Relaxed structures: Ca2SeTe

The crystal structure of Ca2SeTe was changed from R-3m to R3m or P4/mmm. The composition was held, and the atoms and the lattice relaxed within each structure's symmetry.

Ca2SeTe (R-3m), relaxed in r2SCAN (VASP):
{"group": "R-3m", "cell": {"a": 4.355, "c": 21.42}, "sites": [["Ca", "6c", 0, 0, 0.2446], ["Se", "3b", 0, 0, 0.5], ["Te", "3a", 0, 0, 0]]}

Ca2SeTe (R-3m), relaxed in PBEsol (Quantum ESPRESSO):
{"group": "R-3m", "cell": {"a": 4.293, "c": 21.123}, "sites": [["Ca", "6c", 0, 0, 0.2445], ["Se", "3b", 0, 0, 0.5], ["Te", "3a", 0, 0, 0]]}

Ca2SeTe (R-3m), relaxed in rSCAN (VASP):
{"group": "R-3m", "cell": {"a": 4.353, "c": 21.411}, "sites": [["Ca", "6c", 0, 0, 0.2447], ["Se", "3b", 0, 0, 0.5], ["Te", "3a", 0, 0, 0]]}

Ca2SeTe (R3m), relaxed in r2SCAN (VASP):
{"group": "R3m", "cell": {"a": 4.286, "c": 22.379}, "sites": [["Ca", "3a", 0, 0, 0.1785], ["Ca", "3a", 0, 0, 0], ["Se", "3a", 0, 0, 0.5915], ["Te", "3a", 0, 0, 0.4211]]}

Ca2SeTe (R3m), relaxed in PBEsol (Quantum ESPRESSO):
{"group": "R3m", "cell": {"a": 4.225, "c": 22.078}, "sites": [["Ca", "3a", 0, 0, 0.1786], ["Ca", "3a", 0, 0, 0.9999], ["Se", "3a", 0, 0, 0.5913], ["Te", "3a", 0, 0, 0.4212]]}

Ca2SeTe (R3m), relaxed in rSCAN (VASP):
{"group": "R3m", "cell": {"a": 4.283, "c": 22.357}, "sites": [["Ca", "3a", 0, 0, 0.0001], ["Ca", "3a", 0, 0, 0.8215], ["Se", "3a", 0, 0, 0.4086], ["Te", "3a", 0, 0, 0.5789]]}

Ca2SeTe (P4/mmm), relaxed in rSCAN (VASP):
{"group": "P4/mmm", "cell": {"a": 4.366, "c": 6.18}, "sites": [["Ca", "1a", 0, 0, 0], ["Ca", "1d", 0.5, 0.5, 0.5], ["Se", "1c", 0.5, 0.5, 0], ["Te", "1b", 0, 0, 0.5]]}
